Relaxed structures: TiSiO4

In TiSiO4, one Ti atom in 4 was replaced by Al or Nb. All runs used one cell of 24 atoms, in which the atoms and the lattice relaxed.

Al substituting for Ti in TiSiO4 (F-43m), 1 in 4, spin-polarized, relaxed in r2SCAN (VASP):
{"group": "P-43m", "cell": {"a": 7.848}, "sites": [["Al", "1a", 0, 0, 0], ["O", "4e", 0.1275, 0.1275, 0.1275], ["O", "12i", 0.1303, 0.3666, 0.3666], ["Si", "4e", 0.2446, 0.2446, 0.2446], ["Ti", "3c", 0, 0.5, 0.5]]}

Nb substituting for Ti in TiSiO4 (F-43m), 1 in 4, spin-polarized, relaxed in r2SCAN (VASP):
{"group": "P-43m", "cell": {"a": 7.96}, "sites": [["Nb", "1a", 0, 0, 0], ["O", "4e", 0.1366, 0.1366, 0.1366], ["O", "12i", 0.134, 0.3701, 0.3701], ["Si", "4e", 0.2545, 0.2545, 0.2545], ["Ti", "3c", 0, 0.5, 0.5]]}

Nb substituting for Ti in TiSiO4 (F-43m), 1 in 4, spin-polarized, relaxed in PBEsol (VASP):
{"group": "P-43m", "cell": {"a": 7.969}, "sites": [["Nb", "1a", 0, 0, 0], ["O", "4e", 0.1354, 0.1354, 0.1354], ["O", "12i", 0.1327, 0.3698, 0.3698], ["Si", "4e", 0.2544, 0.2544, 0.2544], ["Ti", "3c", 0, 0.5, 0.5]]}
